Sn3InN (Pm-3m)

Sn3InN was modelled from Ti3InN (Pm-3m) by replacing Ti by Sn.

We optimised the atoms and lattice with plane-wave r2SCAN in our DFT code, keeping the symmetry. For comparison we relaxed it with PBEsol (our DFT code), the machine-learned potential MACE-MPA-0 and r2SCAN+rVV10 (our DFT code).

Computing times, on virtual CPUs of a shared AMD EPYC server
Method | k-points | One run
r2SCAN (our DFT code) | 10×10×10 | 26 s on 1 CPU
PBEsol (our DFT code) | 10×10×10 | 16 s on 1 CPU
mTASK (VASP) | 10×10×10 | not given
r2SCAN+rVV10 (our DFT code) | 10×10×10 | 14 s on 1 CPU
HSE06 (our DFT code) | 10×10×10 | 24 s on 12 CPUs
HISS (our DFT code) | 10×10×10 | 22 s on 12 CPUs
MACE-MPA-0 | n/a | under 1 s on 1 CPU
One run is the wall time to compute the 5-atom cell from scratch, at fixed geometry with those k-points, plus any analysis of its bands, orbitals and charges, which differs between methods.

A machine-learned potential finds that this structure, once disturbed, distorts and gains at least 200 meV per atom. The density of states is a broadened average over interpolated bands, and can be 20% or more from the value at the Fermi level itself.

The crystal is cubic (Pm-3m). Its primitive cell in JSON:
{"lattice_angstrom": [[4.8095, 0.0, 0.0], [0.0, 4.8095, 0.0], [0.0, 0.0, 4.8095]], "species": ["N", "Sn", "Sn", "Sn", "In"], "fractional": [[0.5, 0.5, 0.5], [0.0, 0.5, 0.5], [0.5, 0.0, 0.5], [0.5, 0.5, 0.0], [0.0, 0.0, 0.0]]}

Property | r2SCAN | PBEsol | MACE-MPA-0 | r2SCAN+rVV10
Formation energy (eV/atom) | 0.535 | 0.348 | 0.496 | 0.471
Volume per atom (Å³) | 22.25 | 21.82 | 24.03 | 21.90
Bulk modulus (GPa) | n/a | 68 | 36 | n/a
Density of states at E_F (states/eV per atom) | 0.46 | 0.47 | n/a | 0.45
Highest phonon at Γ (cm⁻¹) | 94 | 113 | 69 | n/a

It has no band gap in r2SCAN, and the states at the Fermi level are mainly Sn p, N p and Sn s. It has none in HSE06 or HISS either.

At 0 K, r2SCAN finds it unstable, with imaginary vibration at the zone centre (down to 218i cm⁻¹). In r2SCAN it is unstable against its elements.